Crystal record: Pt9AlGa2 (P-3m1)

This crystal was derived from Pt3Al (Pm-3m) by replacing 66.7% of the Al by Ga in an ordered pattern.

How was it computed?
r2SCAN: meta-GGA DFT (our DFT code), gave the structure
HSE06: hybrid DFT (our DFT code), relaxed for itself
PBEsol: plane-wave DFT (our DFT code), relaxed for itself
PET-OMat-S: machine-learned potential, relaxed for itself

Computing times, on virtual CPUs of a shared AMD EPYC server
Method | k-points | One run
r2SCAN (our DFT code) | 7×7×5 | 60 s on 1 CPU
PBEsol (our DFT code) | 7×7×5 | 40 s on 1 CPU
mBEEF (VASP) | 7×7×5 | not given
HSE06 (our DFT code) | 7×7×5 | 54 s on 8 CPUs
PET-OMat-S | n/a | under 1 s on 1 CPU
One run is the wall time to compute the 12-atom cell from scratch, at fixed geometry with those k-points, plus any analysis of its bands, orbitals and charges, which differs between methods.

HSE06 tends to make a metal's bands too wide and its moments too large, so a GGA is often nearer to measurement. The density of states is a broadened average over interpolated bands, and can be 20% or more from the value at the Fermi level itself.

What does the calculation predict?
Property | r2SCAN | HSE06 | PBEsol | PET-OMat-S
Formation energy (eV/atom) | −0.547 | −0.672 | −0.538 | −0.524
Volume per atom (Å³) | 14.85 | 14.75 | 14.66 | 15.20
Bulk modulus (GPa) | n/a | n/a | 250 | 210
Density of states within 0.4 eV of E_F (states/eV per atom) | 0.58 | 0.48 | 0.58 | n/a
Shear modulus (GPa) | n/a | n/a | 99 | 73
Debye temperature from elasticity (K) | n/a | n/a | 318 | 275

It has no band gap in r2SCAN, and the states at the Fermi level are mainly Pt d. It has none in HSE06 either.

What is known of its stability?
At 0 K, r2SCAN finds no imaginary vibration at the zone centre.

Where are the atoms?
data_Pt9AlGa2
_symmetry_space_group_name_H-M 'P-3m1'
_symmetry_Int_Tables_number 164
_cell_length_a 5.52
_cell_length_b 5.52
_cell_length_c 6.755
_cell_angle_alpha 90
_cell_angle_beta 90
_cell_angle_gamma 120
loop_
_atom_site_label
_atom_site_fract_x
_atom_site_fract_y
_atom_site_fract_z
Ga1 0.6667 0.3333 0.3333
Al1 0 0 0
Pt1 0.166 0.332 0.3316
Pt2 0 0.5 0